Relaxed structures: Ca3MgPd8

One point defect at a time was put into Ca3MgPd8: Mg-on-Pd antisite (site 3 of 4); Pd vacancy (site 4 of 4); C interstitial. The perfect cell has 36 atoms. Its lattice was held, and the atoms relaxed.

Ca3MgPd8 (Cm), relaxed in r2SCAN:
{"group": "Cm", "cell": {"a": 9.307, "b": 5.374, "c": 9.323, "beta": 109.44}, "sites": [["Ca", "2a", 0.3729, 0.5, 0.6185], ["Ca", "2a", 0.4937, 0, 0.4804], ["Ca", "2a", 0.4995, 0.5, 0.9992], ["Mg", "2a", 0.3703, 0, 0.1119], ["Pd", "2a", 0.1849, 0, 0.5538], ["Pd", "2a", 0.1851, 0.5, 0.0549], ["Pd", "2a", 0.4342, 0.5, 0.3004], ["Pd", "2a", 0.4346, 0, 0.808], ["Pd", "4b", 0.1838, 0.2494, 0.3005], ["Pd", "4b", 0.1858, 0.2485, 0.8073]]}

Ca3MgPd8 (Cm), relaxed in PBEsol:
{"group": "Cm", "cell": {"a": 9.237, "b": 5.333, "c": 9.253, "beta": 109.44}, "sites": [["Ca", "2a", 0.0008, 0, 0.0018], ["Ca", "2a", 0.0059, 0.5, 0.518], ["Ca", "2a", 0.1273, 0, 0.382], ["Mg", "2a", 0.129, 0.5, 0.8867], ["Pd", "2a", 0.0654, 0.5, 0.1927], ["Pd", "2a", 0.066, 0, 0.6996], ["Pd", "2a", 0.3152, 0, 0.9454], ["Pd", "2a", 0.3153, 0.5, 0.4464], ["Pd", "4b", 0.3141, 0.2514, 0.1929], ["Pd", "4b", 0.3164, 0.2506, 0.6995]]}

Ca3MgPd8 (Cm), relaxed in r2SCAN+D3(BJ)-ATM:
{"group": "Cm", "cell": {"a": 9.273, "b": 5.354, "c": 9.29, "beta": 109.43}, "sites": [["Ca", "2a", 0.3728, 0.5, 0.6183], ["Ca", "2a", 0.4939, 0, 0.481], ["Ca", "2a", 0.4994, 0.5, 0.9989], ["Mg", "2a", 0.3706, 0, 0.1124], ["Pd", "2a", 0.1848, 0, 0.5537], ["Pd", "2a", 0.1851, 0.5, 0.0548], ["Pd", "2a", 0.4341, 0.5, 0.3004], ["Pd", "2a", 0.4346, 0, 0.8079], ["Pd", "4b", 0.1837, 0.2494, 0.3004], ["Pd", "4b", 0.1858, 0.2486, 0.8073]]}

A neutral Mg-on-Pd antisite (site 3 of 4) in Ca3MgPd8 (Cm), 36-atom cell, relaxed in r2SCAN:
36
Lattice="8.0604 -4.6537 0 0 9.3074 0 -2.6868 1.5512 8.7922" pbc="T T T"
Pd 2.697 1.547 0.485
Pd 0.06 6.17 0.498
Pd 5.382 6.199 0.485
Mg 2.772 -1.495 0.948
Mg -0.007 3.001 0.948
Mg 5.34 3.122 0.955
Pd 5.367 -1.548 2.643
Pd 1.337 0.779 2.643
Pd 4.063 0.827 2.643
Pd 2.604 3.141 2.607
Mg 1.343 5.429 2.624
Pd 6.689 5.375 2.643
Pd 3.955 5.481 2.607
Pd 6.783 0.722 2.68
Pd 0.08 7.726 2.68
Ca 5.371 3.104 4.199
Ca 2.726 -1.453 4.273
Ca -0.066 3.019 4.273
Pd 5.376 0.006 4.874
Pd 2.608 4.699 4.851
Pd -0.004 9.302 4.874
Ca 2.683 1.594 5.452
Ca -0.041 6.229 5.485
Ca 5.335 6.187 5.452
Pd 1.344 -0.755 7.109
Pd 4.041 -0.773 7.106
Pd 0.003 1.54 7.106
Pd 5.37 1.54 7.099
Pd -1.361 3.868 7.109
Pd 1.347 3.883 7.098
Pd 4.022 3.883 7.089
Pd 2.685 6.199 7.098
Pd -1.336 8.541 7.099
Ca 0.03 6.188 8.704
Ca 2.738 1.564 8.791
Ca -2.672 10.808 8.791

A neutral Mg-on-Pd antisite (site 3 of 4) in Ca3MgPd8 (Cm), 36-atom cell, relaxed in PBEsol:
36
Lattice="7.9999 -4.6187 0 0 9.2374 0 -2.6666 1.5396 8.726" pbc="T T T"
Pd 2.674 1.536 0.478
Pd 0.042 6.134 0.489
Pd 5.339 6.154 0.478
Mg 2.747 -1.469 0.947
Mg -0.021 2.975 0.947
Mg 5.317 3.089 0.969
Pd 5.328 -1.535 2.624
Pd 1.327 0.772 2.624
Pd 4.023 0.804 2.624
Pd 2.601 3.11 2.595
Mg 1.331 5.39 2.607
Pd 3.94 5.429 2.595
Pd 6.648 5.351 2.624
Pd 6.715 0.729 2.654
Pd 0.059 7.676 2.654
Ca 5.328 3.082 4.189
Ca 2.704 -1.449 4.252
Ca -0.059 3.002 4.252
Pd 5.337 0.006 4.837
Pd 2.6 4.657 4.816
Pd -0.003 9.231 4.837
Ca 2.664 1.575 5.405
Ca 5.301 6.143 5.405
Ca -0.041 6.182 5.445
Pd 4.011 -0.768 7.048
Pd 0.004 1.529 7.048
Pd 5.332 1.527 7.047
Pd 1.338 3.853 7.041
Pd 3.993 3.853 7.028
Pd 2.666 6.152 7.041
Pd -1.324 8.475 7.047
Pd 1.334 -0.753 7.05
Pd -1.348 3.84 7.05
Ca 0.034 6.139 8.639
Ca 2.712 1.552 8.711
Ca -2.655 10.732 8.711

A neutral Mg-on-Pd antisite (site 3 of 4) in Ca3MgPd8 (Cm), 36-atom cell, relaxed in r2SCAN+D3(BJ)-ATM:
36
Lattice="8.0306 -4.6364 0 0 9.2729 0 -2.6769 1.5455 8.7602" pbc="T T T"
Pd 2.688 1.541 0.482
Pd 0.06 6.147 0.495
Pd 5.363 6.175 0.482
Mg 2.757 -1.489 0.949
Mg -0.009 2.993 0.949
Mg 5.323 3.109 0.958
Pd 5.348 -1.542 2.633
Pd 1.332 0.776 2.633
Pd 4.049 0.825 2.634
Pd 2.594 3.13 2.597
Mg 1.339 5.409 2.614
Pd 6.664 5.354 2.634
Pd 3.94 5.461 2.597
Pd 6.759 0.719 2.669
Pd 0.08 7.697 2.669
Ca 5.35 3.093 4.189
Ca 2.715 -1.449 4.26
Ca -0.064 3.01 4.26
Pd 2.598 4.682 4.832
Pd 5.357 0.006 4.856
Pd -0.003 9.267 4.856
Ca 2.673 1.586 5.43
Ca 5.316 6.165 5.43
Ca -0.041 6.205 5.464
Pd 1.339 -0.753 7.083
Pd 4.026 -0.77 7.08
Pd 0.003 1.535 7.08
Pd 5.35 1.534 7.073
Pd -1.355 3.853 7.083
Pd 1.343 3.868 7.07
Pd 4.007 3.868 7.062
Pd 2.675 6.176 7.07
Pd -1.331 8.509 7.073
Ca 0.03 6.165 8.671
Ca 2.726 1.558 8.756
Ca -2.663 10.77 8.756

A neutral Pd vacancy (site 4 of 4) in Ca3MgPd8 (Cm), 36-atom cell, relaxed in r2SCAN:
35
Lattice="8.0604 -4.6537 0 0 9.3074 0 -2.6868 1.5512 8.7922" pbc="T T T"
Ca 5.373 0.018 0.002
Ca 2.671 4.645 0.002
Pd 5.268 -3.041 0.417
Pd 2.687 1.532 0.488
Pd 0.017 6.214 0.488
Mg 2.682 -1.548 1.003
Mg -0.021 3.101 0.977
Mg 5.365 3.121 0.977
Pd 6.716 -3.878 2.57
Pd 5.372 -1.546 2.627
Pd 6.717 0.774 2.646
Pd 2.689 3.103 2.646
Pd 4.025 5.428 2.627
Pd 1.342 0.772 2.661
Pd 4.034 0.776 2.654
Pd 1.345 5.426 2.654
Pd 0.002 7.759 2.661
Ca 2.691 -1.553 4.219
Ca 0.005 3.096 4.221
Ca 5.381 3.101 4.221
Pd -0.009 0.005 4.889
Pd 5.368 -0.011 4.874
Pd 2.694 4.664 4.874
Ca 5.375 -3.103 5.426
Ca 2.693 1.561 5.443
Ca -0.005 6.195 5.443
Pd 3.985 -0.763 7.087
Pd 0.069 1.477 7.13
Pd 5.382 1.534 7.11
Pd -1.36 3.834 7.096
Pd 1.362 3.879 7.11
Pd 4.06 3.914 7.096
Pd 2.654 6.237 7.087
Pd -1.245 8.509 7.13
Ca -2.681 1.548 8.782

A neutral Pd vacancy (site 4 of 4) in Ca3MgPd8 (Cm), 36-atom cell, relaxed in PBEsol:
35
Lattice="7.9999 -4.6187 0 0 9.2374 0 -2.6666 1.5396 8.726" pbc="T T T"
Pd 5.248 -3.03 0.419
Pd 2.669 1.522 0.481
Pd 0.017 6.165 0.481
Mg 2.656 -1.533 1.012
Mg -0.017 3.077 0.981
Mg 5.327 3.095 0.981
Pd 6.665 -3.848 2.564
Pd 5.329 -1.533 2.608
Pd 1.331 0.767 2.639
Pd 4.002 0.771 2.634
Pd 6.665 0.769 2.625
Pd 2.666 3.081 2.625
Pd 1.334 5.386 2.634
Pd 3.992 5.388 2.608
Pd 0.001 7.702 2.639
Ca 2.67 -1.541 4.203
Ca 0.003 3.075 4.204
Ca 5.339 3.079 4.204
Pd 5.327 -0.009 4.835
Pd 2.671 4.628 4.835
Pd -0.009 0.005 4.85
Ca 5.335 -3.08 5.382
Ca 2.671 1.55 5.396
Ca -0.007 6.15 5.396
Pd 3.962 -0.761 7.032
Pd -1.346 3.811 7.038
Pd 4.026 3.879 7.038
Pd 2.64 6.187 7.032
Pd 0.061 1.47 7.07
Pd 5.342 1.524 7.052
Pd 1.351 3.849 7.052
Pd -1.242 8.449 7.07
Ca 5.338 -3.082 8.707
Ca 2.668 1.553 8.717
Ca -0.011 6.151 8.717

A neutral Pd vacancy (site 4 of 4) in Ca3MgPd8 (Cm), 36-atom cell, relaxed in r2SCAN+D3(BJ)-ATM:
35
Lattice="8.0306 -4.6364 0 0 9.2729 0 -2.6769 1.5455 8.7602" pbc="T T T"
Pd 5.234 -3.022 0.41
Pd 2.676 1.527 0.486
Pd 0.016 6.192 0.486
Mg 2.675 -1.544 0.999
Mg -0.02 3.088 0.981
Mg 5.346 3.109 0.981
Pd 6.69 -3.863 2.553
Pd 5.353 -1.54 2.618
Pd 4.019 0.774 2.645
Pd 6.692 0.771 2.636
Pd 2.678 3.092 2.636
Pd 1.339 5.406 2.645
Pd 4.01 5.407 2.618
Pd 1.335 0.771 2.651
Pd 0 7.731 2.651
Ca 2.679 -1.546 4.208
Ca 0.005 3.085 4.212
Ca 5.362 3.09 4.212
Pd -0.007 0.004 4.872
Pd 5.349 -0.011 4.856
Pd 2.684 4.646 4.856
Ca 5.356 -3.092 5.403
Ca 2.683 1.554 5.423
Ca -0.004 6.172 5.423
Pd 3.964 -0.757 7.059
Pd 0.079 1.465 7.107
Pd 5.364 1.528 7.085
Pd -1.356 3.814 7.068
Pd 1.359 3.864 7.085
Pd 4.05 3.904 7.068
Pd 2.637 6.219 7.059
Pd -1.23 8.472 7.107
Ca -2.672 1.543 8.746
Ca 2.679 1.565 8.759
Ca -0.016 6.171 8.759

A neutral C interstitial in Ca3MgPd8 (Cm), 36-atom cell, relaxed in r2SCAN:
37
Lattice="8.0604 -4.6537 0 0 9.3074 0 -2.6868 1.5512 8.7922" pbc="T T T"
Pd 5.378 -2.938 0.441
Pd 2.583 1.528 0.441
Pd 0.111 6.182 0.467
Mg 2.692 -1.512 0.879
Mg 0.004 3.141 0.879
Mg 5.384 3.138 1.449
Pd 6.711 -3.832 2.601
Pd 5.375 -1.49 2.624
Pd 1.327 0.807 2.624
Pd 4.023 0.82 2.601
Pd 6.722 0.823 2.61
Pd 2.69 3.135 2.603
Pd 1.362 5.46 2.646
Pd 4.039 5.473 2.603
Pd -0.003 7.79 2.61
Ca 2.689 -1.505 4.128
Ca -0.002 3.14 4.128
Ca 5.374 3.144 4.383
Pd -0.023 0.027 4.821
Pd 5.375 0.069 4.821
Pd 2.725 4.673 4.817
Ca 5.38 -3.025 5.38
Ca 2.659 1.57 5.38
Ca 0.021 6.235 5.38
Pd 1.337 -0.689 7.036
Pd 4.031 -0.686 7.03
Pd -0.041 1.568 7.03
Pd -1.385 3.902 7.036
Pd 1.255 3.869 7.016
Pd 2.686 6.348 7.016
Pd 5.412 1.567 7.069
Pd 4.102 3.879 7.097
Pd -1.302 8.554 7.069
C 2.643 4.721 8.068
Ca 2.683 1.688 8.776
Ca 0.104 6.187 8.783
Ca 5.289 6.202 8.776

A neutral C interstitial in Ca3MgPd8 (Cm), 36-atom cell, relaxed in PBEsol:
37
Lattice="7.9999 -4.6187 0 0 9.2374 0 -2.6666 1.5396 8.726" pbc="T T T"
Pd 5.337 -2.94 0.438
Pd 2.584 1.529 0.438
Pd 0.088 6.149 0.461
Mg 2.671 -1.501 0.895
Mg 0.005 3.118 0.895
Mg 5.343 3.115 1.436
Pd 6.664 -3.801 2.589
Pd 5.335 -1.481 2.598
Pd 1.319 0.801 2.598
Pd 3.993 0.81 2.589
Pd 6.672 0.813 2.597
Pd 2.666 3.112 2.586
Pd 1.35 5.42 2.613
Pd 4.007 5.435 2.586
Pd 0.001 7.733 2.597
Ca 2.669 -1.492 4.115
Ca -0.004 3.116 4.115
Ca 5.336 3.119 4.349
Pd -0.018 0.03 4.787
Pd 5.334 0.063 4.787
Pd 2.697 4.642 4.771
Ca 5.339 -3.007 5.336
Ca 2.643 1.561 5.336
Ca 0.018 6.189 5.335
Pd 1.247 3.841 6.949
Pd 2.666 6.299 6.949
Pd 1.329 -0.684 6.987
Pd 4.002 -0.682 6.983
Pd -0.039 1.556 6.983
Pd 5.37 1.555 7.017
Pd -1.374 3.872 6.987
Pd 4.069 3.851 7.024
Pd -1.292 8.49 7.017
C 2.624 4.685 7.999
Ca 2.663 1.671 8.7
Ca 0.098 6.143 8.704
Ca 5.254 6.158 8.7

A neutral C interstitial in Ca3MgPd8 (Cm), 36-atom cell, relaxed in r2SCAN+D3(BJ)-ATM:
37
Lattice="8.0306 -4.6364 0 0 9.2729 0 -2.6769 1.5455 8.7602" pbc="T T T"
Pd 5.358 -2.93 0.438
Pd 2.576 1.524 0.438
Pd 0.109 6.161 0.465
Mg 2.682 -1.506 0.883
Mg 0.004 3.13 0.883
Mg 5.364 3.126 1.45
Pd 6.687 -3.817 2.591
Pd 5.355 -1.485 2.612
Pd 1.323 0.804 2.612
Pd 4.008 0.816 2.591
Pd 6.698 0.819 2.6
Pd 2.678 3.123 2.593
Pd 1.357 5.44 2.636
Pd 4.024 5.454 2.593
Pd -0.001 7.762 2.6
Ca 2.679 -1.499 4.118
Ca -0.003 3.128 4.118
Ca 5.355 3.132 4.369
Pd -0.023 0.027 4.803
Pd 5.355 0.069 4.803
Pd 2.716 4.655 4.798
Ca 5.359 -3.016 5.359
Ca 2.65 1.566 5.359
Ca 0.021 6.211 5.358
Pd 1.333 -0.686 7.01
Pd 4.016 -0.683 7.004
Pd -0.041 1.562 7.004
Pd 5.392 1.561 7.044
Pd -1.38 3.887 7.01
Pd 1.251 3.855 6.985
Pd 2.677 6.324 6.985
Pd -1.297 8.522 7.044
Pd 4.085 3.865 7.069
C 2.631 4.704 8.047
Ca 2.673 1.682 8.741
Ca 0.105 6.163 8.748
Ca 5.27 6.18 8.741
